Relaxed structures: Sn3ZnO4

In Sn3ZnO4, every Sn atom was replaced by Mg, Cu or Pb. Each began in the structure of Sn3ZnO4, and the atoms and the lattice relaxed within its symmetry.

Pb3ZnO4 (Cm), held on the lattice of Sn3ZnO4, relaxed in rev-vdW-DF2 (VASP):
{"group": "Cm", "cell": {"a": 5.525, "b": 4.188, "c": 22.963, "beta": 90.69}, "sites": [["O", "2a", 0.0023, 0.5, 0.6034], ["O", "2a", 0.0056, 0, 0.8226], ["O", "2a", 0.0205, 0, 0.0915], ["O", "2a", 0.094, 0.5, 0.0231], ["O", "2a", 0.1088, 0.5, 0.292], ["O", "2a", 0.1129, 0, 0.5112], ["O", "2a", 0.1895, 0, 0.3597], ["O", "2a", 0.4249, 0, 0.7549], ["Pb", "2a", 0.0362, 0, 0.7216], ["Pb", "2a", 0.0782, 0.5, 0.393], ["Pb", "2a", 0.1361, 0.5, 0.1244], ["Pb", "2a", 0.2198, 0, 0.2592], ["Pb", "2a", 0.3946, 0, 0.8554], ["Pb", "2a", 0.4784, 0.5, 0.9902], ["Zn", "2a", 0.1331, 0, 0.5995], ["Zn", "2a", 0.4821, 0, 0.5152]]}
